Relaxed structures: TiSiO4

In TiSiO4, every Ti atom was replaced by Zr or Hf. Each began in the structure of TiSiO4, and the atoms and the lattice relaxed within its symmetry.

HfSiO4 (Cmmm), held on the lattice of TiSiO4, relaxed in PBE (VASP):
{"group": "Cmmm", "cell": {"a": 6.296, "b": 6.36, "c": 2.805}, "sites": [["Hf", "2d", 0, 0, 0.5], ["O", "4g", 0.2248, 0, 0], ["O", "4j", 0, 0.3203, 0.5], ["Si", "2b", 0, 0.5, 0]]}
